Crystal record: Cu3Ru3Ir2 (P-3m1)

Cu3Ru3Ir2 was modelled from Ru3Ir (P63/mmc) by making a 2 + 2 superlattice of Ru and Cu (0001) planes.

We optimised the atoms and lattice with plane-wave r2SCAN in VASP, keeping the symmetry. For comparison we relaxed it with the machine-learned potential PET-OMAD-S.

Computing times, on virtual CPUs of a shared Intel Xeon server
Method | k-points | One run
r2SCAN (VASP) | 7×7×4 | not given
r2SCAN (GPAW) | 7×7×4 | 17 min on 8 CPUs
OFR2 (VASP) | 7×7×4 | not given
PET-OMAD-S | n/a | under 1 s on 1 CPU
One run is the wall time to compute the 16-atom cell from scratch, at fixed geometry with those k-points, plus any analysis of its bands, orbitals and charges, which differs between methods.

The density of states is a broadened average over interpolated bands, and can be 20% or more from the value at the Fermi level itself.

data_Cu3Ru3Ir2
_symmetry_space_group_name_H-M 'P-3m1'
_symmetry_Int_Tables_number 164
_cell_length_a 5.362
_cell_length_b 5.362
_cell_length_c 8.493
_cell_angle_alpha 90
_cell_angle_beta 90
_cell_angle_gamma 120
loop_
_atom_site_label
_atom_site_fract_x
_atom_site_fract_y
_atom_site_fract_z
Cu1 0.3372 0.1686 0.3794
Ru1 0.1605 0.3209 0.1251
Ir1 0.3333 0.6667 0.3716
Ir2 0.6667 0.3333 0.1186

At 0 K, PET-OMAD-S finds no imaginary vibration in a supercell of 64 atoms. In r2SCAN it is unstable against its elements.

Property | Method and value
Formation energy (eV/atom) | r2SCAN gives 0.102, PET-OMAD-S gives 0.111
Volume per atom (Å³) | r2SCAN gives 13.22, PET-OMAD-S gives 12.97
Bulk modulus (GPa) | PET-OMAD-S gives 249
Density of states within 0.4 eV of E_F (states/eV per atom) | r2SCAN gives 0.80

It has no band gap in r2SCAN, and the states at the Fermi level are mainly Ru d and Ir d.